Relaxed structures: Mn3GeC

In Mn3GeC, one C atom in 8 was replaced by N or O. All runs used one cell of 40 atoms, in which the atoms and the lattice relaxed.

N substituting for C in Mn3GeC (I4/mcm), 1 in 8, spin-polarized, relaxed in PBEsol (doubtful):
{"group": "I4/m", "cell": {"a": 7.33, "c": 15.79}, "sites": [["C", "2b", 0, 0, 0.5], ["C", "4c", 0, 0.5, 0], ["C", "4d", 0, 0.5, 0.25], ["C", "4e", 0, 0, 0.25], ["Ge", "16i", 0.2486, 0.2486, 0.3749], ["Mn", "4e", 0, 0, 0.124], ["Mn", "4e", 0, 0, 0.3748], ["Mn", "8g", 0, 0.5, 0.125], ["Mn", "8h", 0.0677, 0.7514, 0], ["Mn", "8h", 0.0677, 0.7499, 0.5], ["Mn", "16i", 0.0686, 0.2499, 0.2497], ["N", "2a", 0, 0, 0]]}

N substituting for C in Mn3GeC (I4/mcm), 1 in 8, spin-polarized, relaxed in r2SCAN (doubtful):
{"group": "I4/m", "cell": {"a": 7.448, "c": 16.942}, "sites": [["C", "2b", 0, 0, 0.5], ["C", "4c", 0, 0.5, 0], ["C", "4d", 0, 0.5, 0.25], ["C", "4e", 0, 0, 0.2499], ["Ge", "16i", 0.2495, 0.7504, 0.3746], ["Mn", "4e", 0, 0, 0.126], ["Mn", "4e", 0, 0, 0.3752], ["Mn", "8g", 0, 0.5, 0.1251], ["Mn", "8h", 0.0697, 0.7497, 0], ["Mn", "8h", 0.0717, 0.7502, 0.5], ["Mn", "16i", 0.0712, 0.2501, 0.2499], ["N", "2a", 0, 0, 0]]}

O substituting for C in Mn3GeC (I4/mcm), 1 in 8, spin-polarized, relaxed in r2SCAN (doubtful):
{"group": "I4/m", "cell": {"a": 7.48, "c": 16.995}, "sites": [["C", "2b", 0, 0, 0.5], ["C", "4c", 0, 0.5, 0], ["C", "4d", 0, 0.5, 0.25], ["C", "4e", 0, 0, 0.2521], ["Ge", "16i", 0.2494, 0.2501, 0.1255], ["Mn", "4e", 0, 0, 0.1313], ["Mn", "4e", 0, 0, 0.376], ["Mn", "8g", 0, 0.5, 0.1254], ["Mn", "8h", 0.0683, 0.7424, 0], ["Mn", "8h", 0.0739, 0.7516, 0.5], ["Mn", "16i", 0.0709, 0.2504, 0.2508], ["O", "2a", 0, 0, 0]]}
